Trigonal Mo4Te3 from first principles

This crystal was modelled from Bi4Te3 (R-3m) by replacing Bi by Mo.

Structure relaxed by PBE+D3(BJ) in our DFT code. Also run on that structure: r2SCAN+rVV10+SOC (our DFT code).

Computing times, on virtual CPUs of a shared Intel Xeon (Granite Rapids) server
Method | k-points | One run
PBE+D3(BJ) (our DFT code) | 10×10×10 | 89 s on 2 CPUs
r2SCAN+rVV10+SOC (our DFT code) | 10×10×10 | 8.5 min on 2 CPUs
HSE06 (our DFT code) | 6×6×6 | 1.7 min on 12 CPUs
One run is the wall time to compute the 7-atom cell from scratch, at fixed geometry with those k-points, plus any analysis of its bands, orbitals and charges, which differs between methods.

The cell's proportions changed by 45% as it relaxed. A machine-learned potential finds that this structure, once disturbed, distorts and gains at least 47 meV per atom. The density of states is a broadened average over interpolated bands, and can be 20% or more from the value at the Fermi level itself.

The crystal is trigonal (R-3m). Its primitive cell in POSCAR format:
Mo4Te3
1.0
-3.2413 0 0
1.6207 -2.8071 0
1.6207 0.9357 14.6125
Te Mo
3 4
Direct
0 0 0
0.1481 0.574 0.7221
0.8519 0.426 0.2779
0.5713 0.2856 0.8569
0.4287 0.7144 0.1431
0.2963 0.1481 0.4444
0.7037 0.8519 0.5556

Method | Formation energy (eV/atom) | Volume per atom (Å³) | Density of states at E_F (states/eV per atom) | Highest phonon at Γ (cm⁻¹)
PBE+D3(BJ) | 0.341 | 18.99 | 0.80 | 305
r2SCAN+rVV10+SOC | n/a | n/a | 0.72 | n/a

It has no band gap in PBE+D3(BJ), and the states at the Fermi level are mainly Mo d. Local-orbital LDA in the program CP2K disagrees on the formation energy, giving 0.467 eV/atom.

At 0 K, PBE+D3(BJ) finds no imaginary vibration at the zone centre. In PBE+D3(BJ) it is unstable against its elements.